Hf6NO (P-31c)

The starting structure is a calculated one from the Alexandria database (agm005795651).

Our DFT code relaxed the cell in r2SCAN, with our DFT code's soft PAW datasets, plane waves to 500 eV, Gaussian smearing of 0.1 eV. That geometry also served for mBEEF (VASP). A copy was also relaxed with PBEsol (our DFT code) and the machine-learned potential MACE-MPA-0.

Computing times, on virtual CPUs of a shared AMD EPYC server
Method | k-points | One run
r2SCAN (our DFT code) | 7×7×3 | 64 s on 2 CPUs
r2SCAN (VASP) | 7×7×3 | not given
PBEsol (our DFT code) | 7×7×3 | 50 s on 2 CPUs
mBEEF (VASP) | 7×7×3 | not given
r2SCAN+rVV10 (our DFT code) | 7×7×3 | 67 s on 2 CPUs
HISS (our DFT code) | 7×7×3 | 2 min on 16 CPUs
HSE06 (our DFT code) | 7×7×3 | 2.6 min on 16 CPUs
MACE-MPA-0 | n/a | under 1 s on 1 CPU
One run is the wall time to compute the 16-atom cell from scratch, at fixed geometry with those k-points, plus any analysis of its bands, orbitals and charges, which differs between methods.

mBEEF is a meta-GGA that was fitted to molecules, solids and adsorption together. The density of states is a broadened average over interpolated bands, and can be 20% or more from the value at the Fermi level itself. The k-mesh alone can make changes of about 3% in the density of states, so its trend here is hardly resolved.

The crystal is trigonal, P-31c (No. 163), with a = 5.563 Å, c = 10.293 Å. Its sites are N 2b (0, 0, 0); O 2c (1/3, 2/3, 1/4); Hf 12i (0.0071, 0.3303, 0.1234).

Method | Formation energy (eV/atom) | Bulk modulus (GPa) | Density of states within 0.4 eV of E_F (states/eV per atom) | Shear modulus (GPa)
r2SCAN | −1.255 | n/a | 0.48 | n/a
PBEsol | −1.224 | 160 | 0.55 | 82
MACE-MPA-0 | −1.216 | 160 | n/a | 69
mBEEF | n/a | n/a | 0.52 | n/a

The hybrid HISS in our DFT code disagrees on the density of states within 0.4 eV of E_F, giving 0.34 states/eV per atom.

At 0 K, PBEsol finds no imaginary vibration at the zone centre.